Relaxed structures: GeSi2N4

In GeSi2N4, one Si atom in 8 (site 3 of 4) was replaced by Al, In or Ce. All runs used one cell of 28 atoms, in which the atoms and the lattice relaxed.

Al substituting for Si (site 3 of 4) in GeSi2N4 (Pm), 1 in 8, spin-polarized, relaxed in PBE (VASP):
28
Lattice="0 -5.9958 0 7.8378 0 0.0063 3.9245 2.9979 6.831" pbc="T T T"
N 5.302 -2.998 0.285
N 5.336 0 0.305
Si 5.342 -4.476 1.239
Si 5.342 -1.519 1.239
Si 2.29 -4.505 1.627
Si 2.29 -1.491 1.627
N 1.443 -2.998 2.074
N 1.52 0 2.058
N 6.766 -4.427 2.212
N 6.766 -1.569 2.212
N 3.922 -4.479 2.274
N 3.922 -1.516 2.274
Si 7.607 -2.998 2.694
Al 7.611 0 2.709
Si 4.159 -1.5 3.996
Si 4.159 1.5 3.996
N 4.931 -2.998 4.492
N 7.83 -2.998 4.478
N 4.945 0 4.471
N 7.838 0 4.56
N 10.445 -1.499 4.79
N 10.445 1.499 4.79
Ge 9.522 -2.998 5.282
Ge 9.521 0 5.289
Ge 6.374 -2.998 5.657
Ge 6.379 0 5.671
N 6.333 -1.5 6.711
N 6.333 1.5 6.711

In substituting for Si (site 3 of 4) in GeSi2N4 (Pm), 1 in 8, spin-polarized, relaxed in PBE (VASP):
28
Lattice="0 -6.0713 0 7.9506 0 0.046 4.0155 3.0356 6.89" pbc="T T T"
N 5.305 -3.036 0.296
N 5.389 0 0.336
Si 5.391 -4.507 1.245
Si 5.391 -1.564 1.245
Si 2.394 -4.545 1.651
Si 2.394 -1.527 1.651
N 1.506 -3.036 2.095
N 1.753 0 2.091
N 6.82 -4.355 2.164
N 6.82 -1.716 2.164
N 4.013 -4.506 2.327
N 4.013 -1.565 2.327
Si 7.745 -3.036 2.705
In 7.718 0 2.724
Si 4.235 -1.526 4.062
Si 4.235 1.526 4.062
N 7.956 -3.036 4.512
N 5.032 0 4.535
N 5.006 -3.036 4.582
N 7.984 0 4.767
N 10.611 -1.52 4.879
N 10.611 1.52 4.879
Ge 9.662 -3.036 5.347
Ge 9.702 0 5.39
Ge 6.489 -3.036 5.717
Ge 6.463 0 5.777
N 6.443 -1.527 6.787
N 6.443 1.527 6.787

Ce substituting for Si (site 3 of 4) in GeSi2N4 (Pm), 1 in 8, relaxed in PBE (VASP):
28
Lattice="0 -6.1148 0 7.9107 0 0.0846 4.0295 3.0574 7.008" pbc="T T T"
N 5.302 -3.057 0.326
N 5.37 0 0.341
Si 5.35 -4.532 1.252
Si 5.35 -1.583 1.252
Si 2.378 -4.596 1.681
Si 2.378 -1.519 1.681
N 1.508 -3.057 2.119
N 1.735 0 2.14
N 6.774 -4.356 2.181
N 6.774 -1.759 2.181
N 4.002 -4.545 2.362
N 4.002 -1.57 2.362
Si 7.709 -3.057 2.771
Ce 7.589 0 3.013
Si 4.261 -1.543 4.096
Si 4.261 1.543 4.096
N 5.122 0 4.546
N 5.036 -3.057 4.612
N 7.942 -3.057 4.575
N 10.622 -1.527 5.005
N 10.622 1.527 5.005
N 7.999 0 5.051
Ge 9.653 -3.057 5.445
Ge 9.736 0 5.551
Ge 6.482 -3.057 5.815
Ge 6.442 0 5.978
N 6.382 -1.561 6.929
N 6.382 1.561 6.929
